Cs2Na2LiBr5 (C2/m)

Cs2Na2LiBr5 was derived from Cs2Li3Br5 (C2/m) by replacing 66.7% of the Li by Na in an ordered pattern.

HSE06: hybrid DFT (VASP), gave the structure
r2SCAN: meta-GGA DFT (VASP), relaxed for itself
PET-OMat-S+D3(BJ): machine-learned potential, relaxed for itself

Computing times, on virtual CPUs of a shared Intel Xeon server
Method | k-points | One run
HSE06 (VASP) | 3×3×3 | 6.4 min on 16 CPUs
r2SCAN (VASP) | 6×6×6 | 3.8 min on 8 CPUs
PET-OMat-S+D3(BJ) | n/a | under 1 s on 1 CPU
One run is the wall time to compute the 10-atom cell from scratch, at fixed geometry with those k-points, plus any analysis of its bands, orbitals and charges, which differs between methods. Semilocal runs correct the energies, forces and stresses of HSE06 (VASP) for a coarse k-mesh, and a single run's time leaves them out.

An atom moved by 0.9 Å as the cell relaxed, so its bonds may not be those that it was built with. The cell's proportions changed by 26% as it relaxed. A machine-learned potential finds that this structure, once disturbed, distorts and gains at least 21 meV per atom. The formation energy's elemental references include the Br2 molecule. The HSE06 k-mesh is coarse, which can put its gap about 0.1 eV off.

The crystal is monoclinic (C2/m). Its primitive cell in POSCAR format:
Cs2Na2LiBr5
1.0
0 -4.5714 0
-8.0118 2.2857 0.904
-2.6364 2.2857 -9.0933
Li Na Br Cs
1 2 5 2
Direct
0 0 0
0.6149 0.8555 0.3743
0.3851 0.1445 0.6257
0.5 0.5 0.5
0.8138 0.9349 0.6926
0.1862 0.0651 0.3074
0.5728 0.2283 0.9174
0.4272 0.7717 0.0826
0.8263 0.4257 0.2269
0.1737 0.5743 0.7731

Property | Method and value
Band gap (eV) | HSE06 gives 5.13, r2SCAN gives 4.66
Formation energy (eV/atom) | HSE06 gives −1.783, r2SCAN gives −1.931, PET-OMat-S+D3(BJ) gives −1.852
Volume per atom (Å³) | HSE06 gives 34.39, r2SCAN gives 33.71, PET-OMat-S+D3(BJ) gives 32.82
Harmonic-mean electron mass (m_e) | r2SCAN gives 0.372

In HSE06 the gap is direct; the valence edge is mainly Br p; the conduction edge is mainly Br s and Na s.

At 0 K, PET-OMat-S+D3(BJ) finds it unstable, with imaginary vibration at the zone centre (down to 33i cm⁻¹).